Relaxed structures: RbTlS

One point defect at a time was put into RbTlS: Tl-on-Rb antisite; H interstitial. The perfect cell has 36 atoms. Its lattice was held, and the atoms relaxed.

RbTlS (R3m), relaxed in HSE06:
{"group": "R3m", "cell": {"a": 4.371, "c": 19.109}, "sites": [["Rb", "3a", 0, 0, 0.001], ["S", "3a", 0, 0, 0.7714], ["Tl", "3a", 0, 0, 0.5112]]}

RbTlS (R3m), relaxed in PBEsol:
{"group": "R3m", "cell": {"a": 4.285, "c": 18.717}, "sites": [["Rb", "3a", 0, 0, 0.9992], ["S", "3a", 0, 0, 0.7716], ["Tl", "3a", 0, 0, 0.5128]]}

RbTlS (R3m), relaxed in r2SCAN+D3(BJ):
{"group": "R3m", "cell": {"a": 4.29, "c": 18.815}, "sites": [["Rb", "3a", 0, 0, 0.998], ["S", "3a", 0, 0, 0.7718], ["Tl", "3a", 0, 0, 0.5138]]}

A neutral Tl-on-Rb antisite in RbTlS (R3m), 36-atom cell, relaxed in HSE06:
36
Lattice="-6.5566 -6.3091 6.3697 6.5566 -6.3091 6.3697 -6.5566 8.8327 6.3697" pbc="T T T"
Tl 0 -0.019 0.505
S -2.135 1.218 2.099
Tl -2.304 -1.323 3.468
Rb 0 -2.489 6.31
Rb -2.232 1.255 6.319
Rb -2.274 -6.284 6.373
Rb 2.274 -6.284 6.373
Rb -4.447 -2.631 6.396
Rb -6.557 1.223 6.376
Rb -4.414 5.128 6.413
S 0 -5.008 8.288
S -2.221 -1.277 8.298
S 2.221 -1.277 8.298
S -4.387 2.52 8.331
S -6.557 -1.271 8.383
S -4.421 -5.091 8.468
S -6.557 6.373 8.477
Tl 0 -7.525 9.73
Tl -2.126 -3.722 9.736
Tl 2.126 -3.722 9.736
Tl -8.768 0.002 9.74
Tl -4.345 0.002 9.74
Tl 0 0.056 9.721
Tl -2.11 3.735 9.74
Tl -4.253 -7.632 9.838
Tl -6.557 -3.715 9.849
Tl -6.557 3.702 9.761
Rb -4.324 -5.054 12.689
Rb -6.557 -1.217 12.71
Rb -2.109 -8.94 12.766
Rb -2.142 -1.181 12.783
S -6.557 -3.803 14.616
S -2.169 -3.789 14.701
S -8.714 0.026 14.708
S -4.399 0.026 14.708
Tl -4.447 -2.574 16.11

A neutral Tl-on-Rb antisite in RbTlS (R3m), 36-atom cell, relaxed in PBEsol:
36
Lattice="-6.4275 -6.1848 6.2391 6.4275 -6.1848 6.2391 -6.4275 8.6587 6.2391" pbc="T T T"
Tl 0 -0.002 0.361
Tl -2.212 -1.287 3.402
Rb -4.342 -2.559 6.215
Rb 0 -2.431 6.196
Rb -2.191 1.221 6.185
Rb -4.301 5.01 6.228
S 0 -4.922 8.123
S -4.329 -4.989 8.246
S 4.329 -4.989 8.246
S -6.427 -1.241 8.191
S -2.175 -1.248 8.176
S 2.175 -1.248 8.176
S -4.292 2.482 8.196
S -6.427 6.246 8.223
Tl -4.216 -7.472 9.641
Tl 0 -7.37 9.579
Tl -6.427 -3.657 9.646
Tl -2.114 -3.691 9.562
Tl 2.114 -3.691 9.562
Tl -8.57 0.001 9.582
Tl -4.285 0.001 9.582
Tl 0 0.07 9.586
Tl -6.427 3.702 9.587
Tl -2.052 3.656 9.598
Rb -4.237 -4.964 12.424
Rb -6.427 -1.196 12.441
Rb -8.644 2.476 12.438
Rb -4.211 2.476 12.438
Rb -2.085 -8.744 12.454
Rb 0 -4.955 12.469
Rb -2.127 -1.175 12.468
S -6.427 -3.731 14.322
S -2.135 -3.703 14.435
S -8.546 0.012 14.441
S -4.309 0.012 14.441
Tl -4.375 -2.529 15.837

A neutral Tl-on-Rb antisite in RbTlS (R3m), 36-atom cell, relaxed in r2SCAN:
36
Lattice="-6.5136 -6.2677 6.312 6.5136 -6.2677 6.312 -6.5136 8.7748 6.312" pbc="T T T"
Tl 0 -0.008 0.448
S -2.125 1.21 2.078
Tl -2.273 -1.319 3.458
Rb 0 -2.467 6.237
Rb -2.224 1.242 6.234
Rb -4.417 -2.616 6.296
Rb -4.377 5.089 6.308
S 0 -4.983 8.214
S -2.208 -1.268 8.244
S 2.208 -1.268 8.244
S -6.514 -1.26 8.305
S -4.354 2.512 8.276
S -4.388 -5.058 8.39
S -6.514 6.332 8.372
Tl 0 -7.473 9.676
Tl -2.115 -3.711 9.676
Tl 2.115 -3.711 9.676
Tl -8.701 0.002 9.686
Tl -4.326 0.002 9.686
Tl 0 0.067 9.671
Tl -6.514 3.708 9.702
Tl -2.083 3.707 9.688
Tl -4.241 -7.586 9.77
Tl -6.514 -3.693 9.783
Rb -4.29 -5.026 12.546
Rb -2.097 -8.883 12.608
Rb 0 -5.039 12.605
Rb -6.514 -1.205 12.569
Rb -2.136 -1.178 12.62
Rb -8.775 2.526 12.584
Rb -4.252 2.526 12.584
S -6.514 -3.781 14.48
S -2.159 -3.756 14.588
S -8.658 0.021 14.59
S -4.369 0.021 14.59
Tl -4.431 -2.561 16

A neutral Tl-on-Rb antisite in RbTlS (R3m), 36-atom cell, relaxed in r2SCAN+D3(BJ):
36
Lattice="-6.4346 -6.1917 6.2716 6.4346 -6.1917 6.2716 -6.4346 8.6683 6.2716" pbc="T T T"
Tl 0 -0.016 0.413
S -2.103 1.193 2.065
Tl -2.256 -1.307 3.456
Rb -4.37 -2.586 6.245
Rb 0 -2.442 6.172
Rb -2.198 1.231 6.171
Rb -4.332 5.031 6.248
S 0 -4.925 8.168
S -2.176 -1.249 8.185
S 2.176 -1.249 8.185
S -4.297 2.486 8.225
S -4.331 -4.999 8.337
S -6.435 -1.239 8.267
S -6.435 6.249 8.335
Tl 0 -7.388 9.632
Tl -2.089 -3.662 9.632
Tl 2.089 -3.662 9.632
Tl -8.607 0.008 9.643
Tl -4.262 0.008 9.643
Tl 0 0.068 9.626
Tl -2.053 3.664 9.647
Tl -4.178 -7.499 9.727
Tl -6.435 -3.655 9.737
Tl -6.435 3.658 9.662
Rb -4.237 -4.961 12.443
Rb -2.065 -8.777 12.516
Rb 0 -4.979 12.507
Rb -6.435 -1.189 12.458
Rb -2.103 -1.161 12.52
Rb -8.668 2.497 12.485
Rb -4.201 2.497 12.485
S -6.435 -3.733 14.389
S -2.137 -3.706 14.496
S -8.55 0.014 14.492
S -4.319 0.014 14.492
Tl -4.381 -2.528 15.919

A neutral H interstitial in RbTlS (R3m), 36-atom cell, spin-polarized, relaxed in HSE06:
37
Lattice="-6.5566 -6.3091 6.3697 6.5566 -6.3091 6.3697 -6.5566 8.8327 6.3697" pbc="T T T"
Tl -1.994 -1.302 3.39
Tl 2.183 -1.94 3.526
Rb -4.37 -2.421 5.933
Rb -4.369 4.928 6.22
Rb 0.066 -2.572 6.441
Rb -6.566 1.252 6.406
Rb -2.176 1.25 6.408
Rb -6.457 -6.269 6.472
Rb -2.285 -6.272 6.474
S -6.507 -1.318 8.244
S -2.236 -1.317 8.248
S -6.524 6.207 8.217
S -0.005 -5.11 8.343
S 4.377 -5.109 8.344
S -4.371 2.465 8.368
H -4.371 -3.263 8.462
S 2.185 -1.364 8.549
S -4.37 -4.606 8.599
Tl -4.373 -0.081 9.722
Tl -0.187 -7.609 9.763
Tl 2.186 -3.924 9.793
Tl -6.893 -3.585 9.849
Tl -8.67 0.018 9.761
Tl -0.072 0.016 9.767
Tl -6.45 3.8 9.775
Tl -2.292 3.797 9.778
Tl -1.849 -3.587 9.851
Rb -4.374 -5.273 12.618
Rb -2.254 -8.881 12.808
Rb -4.371 2.418 12.788
Rb -6.445 -1.311 12.866
Rb -2.298 -1.31 12.861
S -6.446 -3.936 14.648
S -2.298 -3.935 14.641
S -8.774 -0.103 14.595
S -4.37 -0.043 15.005
Tl -4.369 -2.8 16.137

A neutral H interstitial in RbTlS (R3m), 36-atom cell, spin-polarized, relaxed in PBEsol:
37
Lattice="-6.4275 -6.1848 6.2391 6.4275 -6.1848 6.2391 -6.4275 8.6587 6.2391" pbc="T T T"
Tl -1.973 -1.259 3.339
Tl 2.141 -1.818 3.429
Rb -4.285 -2.399 5.831
Rb -4.284 4.806 6.086
Rb -6.326 -6.146 6.289
Rb -2.244 -6.147 6.289
Rb 0.044 -2.511 6.27
Rb -6.401 1.206 6.278
Rb -2.169 1.206 6.278
S 0.017 -5.022 8.132
S 4.269 -5.022 8.133
S -6.372 -1.315 8.114
S -2.198 -1.315 8.115
S -6.401 6.091 8.053
S 2.142 -1.311 8.339
S -4.285 2.42 8.265
H -4.285 -3.184 8.352
S -4.284 -4.554 8.476
Tl -0.169 -7.443 9.579
Tl 2.143 -3.854 9.592
Tl -4.286 -0.095 9.582
Tl -8.497 -0.01 9.594
Tl -0.073 -0.01 9.595
Tl -6.427 3.702 9.593
Tl -2.143 3.701 9.594
Tl -6.778 -3.579 9.689
Tl -1.792 -3.579 9.689
Rb -4.285 -5.118 12.334
Rb -4.285 2.365 12.423
Rb -2.187 -8.696 12.508
Rb -6.328 -1.264 12.536
Rb -2.243 -1.264 12.534
S -8.597 -0.093 14.295
S -6.361 -3.818 14.365
S -2.209 -3.818 14.364
S -4.285 -0.032 14.663
Tl -4.285 -2.671 15.829

A neutral H interstitial in RbTlS (R3m), 36-atom cell, spin-polarized, relaxed in r2SCAN+D3(BJ):
37
Lattice="-6.4346 -6.1917 6.2716 6.4346 -6.1917 6.2716 -6.4346 8.6683 6.2716" pbc="T T T"
Tl -1.946 -1.271 3.381
Tl 2.145 -1.882 3.487
Rb -4.291 -2.404 5.844
Rb -4.29 4.81 6.079
Rb -6.314 -6.159 6.331
Rb -2.265 -6.159 6.322
Rb 0.059 -2.503 6.307
Rb -6.405 1.214 6.283
Rb -2.177 1.21 6.277
S -6.42 6.072 8.09
S 0.004 -5.028 8.185
S 4.286 -5.028 8.196
S -6.387 -1.296 8.161
S -2.193 -1.297 8.162
S -4.287 2.425 8.312
H -4.288 -3.202 8.37
S 2.145 -1.321 8.444
S -4.288 -4.548 8.511
Tl -4.29 -0.08 9.644
Tl -0.2 -7.457 9.651
Tl 2.141 -3.885 9.669
Tl -8.499 0.04 9.665
Tl -0.08 0.044 9.663
Tl -6.423 3.716 9.669
Tl -2.15 3.717 9.665
Tl -6.783 -3.556 9.754
Tl -1.793 -3.56 9.75
Rb -4.287 -5.171 12.322
Rb -4.286 2.379 12.474
Rb -2.204 -8.699 12.58
Rb -6.306 -1.252 12.58
Rb -2.275 -1.256 12.581
S -6.342 -3.838 14.384
S -2.24 -3.838 14.395
S -8.595 -0.116 14.36
S -4.29 -0.022 14.774
Tl -4.295 -2.715 15.906
